Magnetic moments of Sm3Co6Zn2 (Im-3m)

The starting structure is that of Gd3Ni6Ga2 (Im-3m), with Gd replaced by Sm, Ni replaced by Co, and Ga replaced by Zn.

Method
VASP relaxed the atoms and the lattice in PBE, with PBE PAW potentials (Co, Zn, Sm_3), a 520 eV cutoff, Gaussian smearing of 0.1 eV and 4×4×4 k-points along the computed cell's own vectors. The spins are collinear and spin–orbit coupling is left out, so no moment has an orbital part. An atom's moment is the part within a sphere round it, so the atoms' moments needn't add up to the cell's. In a test, such moments on V to Ni lay typically 0.2 to 0.4 μB from measured ordered moments. In a test, a search of spin orders like the one below ended with antiparallel spins for three in four known antiferromagnets, and with parallel ones for seven in eight ferromagnets.

Computing times, on virtual CPUs of a shared server
Method | k-points | Work | Runs | Total CPU time
PBE (VASP) | 4×4×4 | 1 cell of 22 atoms, relaxed | 5 | 5.5 h
A total includes any relaxation, mostly from another method's geometry, and further runs for band edges, spin states, other properties or references, whose cells and meshes can differ.

The 4f electrons of Sm are frozen in the core, as in Sm³⁺, so no computed moment includes theirs. By Hund's rules the free ion has 0.71 μB, from spin and orbit together, and a crystal's field can lower that. The PBE formation energy is against the pure elements, each relaxed by the same method, and has no fitted corrections. In a test on known compounds, such values lay typically 0.05 eV per atom from measured enthalpies, and over 0.18 in one case of ten. It doesn't show whether the crystal is stable against other compounds.

Results
Property | Method and value
Net spin moment of the 22-atom cell, without the 4f electrons of Sm | PBE gives 10.55 μB
Formation energy | PBE gives −0.131 eV/atom
Volume | PBE gives 16.46 Å³ per atom

In PBE the state given has parallel spins, and no gap or one of under 0.1 eV. Its spins started with sizes of 2.5 μB on Co. The crystal was first relaxed from a start with parallel spins, and two other patterns of signs were then tried at that geometry. The first state is the one given. The nearest other had antiparallel spins that cancel, and lay 72 meV per atom of Co above it. An order that wasn't tried may lie lower. The relaxation kept the symmetry of the atoms and their starting spins. Any distortions of under 0.02 Å were then averaged out.

Structure
The crystal is cubic (Im-3m). Its 22-atom cell in extended XYZ format, in Å:
22
Lattice="-4.4897 4.4897 4.4897 4.4897 -4.4897 4.4897 4.4897 4.4897 -4.4897" pbc="T T T"
Co 3.045 3.045 0
Co -1.444 4.49 1.444
Co 4.49 -1.444 1.444
Co -1.444 1.444 4.49
Co 3.045 0 3.045
Co 4.49 1.444 -1.444
Co 1.444 -1.444 4.49
Co 1.444 4.49 -1.444
Co 0 3.045 3.045
Co 1.444 1.444 4.49
Co 1.444 4.49 1.444
Co 4.49 1.444 1.444
Zn 2.245 2.245 -2.245
Zn 2.245 -2.245 2.245
Zn -2.245 2.245 2.245
Zn 2.245 2.245 2.245
Sm 0 0 6.375
Sm 0 2.605 0
Sm 2.605 0 0
Sm 0 0 2.605
Sm 0 6.375 0
Sm 6.375 0 0

Spin moments in μB, without the 4f electrons of Sm, in the same order of atoms:
PBE: 1.08 1.08 1.08 1.08 1.08 1.08 1.08 1.08 1.08 1.08 1.08 1.08 −0.05 −0.05 −0.05 −0.05 −0.18 −0.18 −0.18 −0.18 −0.18 −0.18